Crystal record: Sc2SbSe (P-6m2)

The starting structure is a calculated one from the Open Quantum Materials Database.

How was it computed?
r2SCAN: meta-GGA DFT (our DFT code), gave the structure
HSE06: hybrid DFT (our DFT code), at the r2SCAN geometry
PBEsol: plane-wave DFT (our DFT code), relaxed for itself
PET-OMat-S: machine-learned potential, relaxed for itself

Computing times, on virtual CPUs of a shared AMD EPYC server
Method | k-points | One run
r2SCAN (our DFT code) | 10×10×5 | 28 s on 1 CPU
r2SCAN (VASP) | 10×10×5 | not given
PBEsol (our DFT code) | 10×10×5 | 16 s on 1 CPU
r2SCAN+SOC (our DFT code) | 10×10×5 | 47 s on 1 CPU
mBEEF (VASP) | 10×10×5 | not given
HSE06 (our DFT code) | 10×10×5 | 48 s on 4 CPUs
PET-OMat-S | n/a | under 1 s on 1 CPU
One run is the wall time to compute the 4-atom cell from scratch, at fixed geometry with those k-points, plus any analysis of its bands, orbitals and charges, which differs between methods.

The Fermi velocity is from interpolated bands, which at times puts it 10 to 20% too low. HSE06 tends to make a metal's bands too wide and its moments too large, so a GGA is often nearer to measurement. The density of states is a broadened average over interpolated bands, and can be 20% or more from the value at the Fermi level itself.

Where are the atoms?
The crystal is hexagonal (P-6m2). Its primitive cell in JSON:
{"lattice_angstrom": [[4.0089, 0.0, 0.0], [-2.0044, 3.4718, 0.0], [0.0, 0.0, 6.7282]], "species": ["Sc", "Sc", "Se", "Sb"], "fractional": [[0.0, 0.0, 0.2569], [0.0, 0.0, 0.7431], [0.6667, 0.3333, 0.5], [0.3333, 0.6667, 0.0]]}

What does the calculation predict?
Property | r2SCAN | HSE06 | PBEsol | PET-OMat-S
Formation energy (eV/atom) | −1.468 | n/a | −1.314 | −1.248
Volume per atom (Å³) | 23.41 | n/a | 22.50 | 23.59
Bulk modulus (GPa) | n/a | n/a | 77 | 71
Density of states at E_F (states/eV per atom) | 0.44 | 0.36 | 0.48 | n/a
Shear modulus (GPa) | n/a | n/a | 45 | 39
Debye temperature from elasticity (K) | n/a | n/a | 341 | 318
Highest phonon at Γ (cm⁻¹) | n/a | n/a | 270 | 263
Mean Fermi velocity (10⁵ m/s) | 4.3 | 5.3 | 4.1 | n/a

It has no band gap in r2SCAN, and the states at the Fermi level are mainly Sc d. It has none in HSE06 either.

What is known of its stability?
At 0 K, PBEsol finds no imaginary vibration at the zone centre.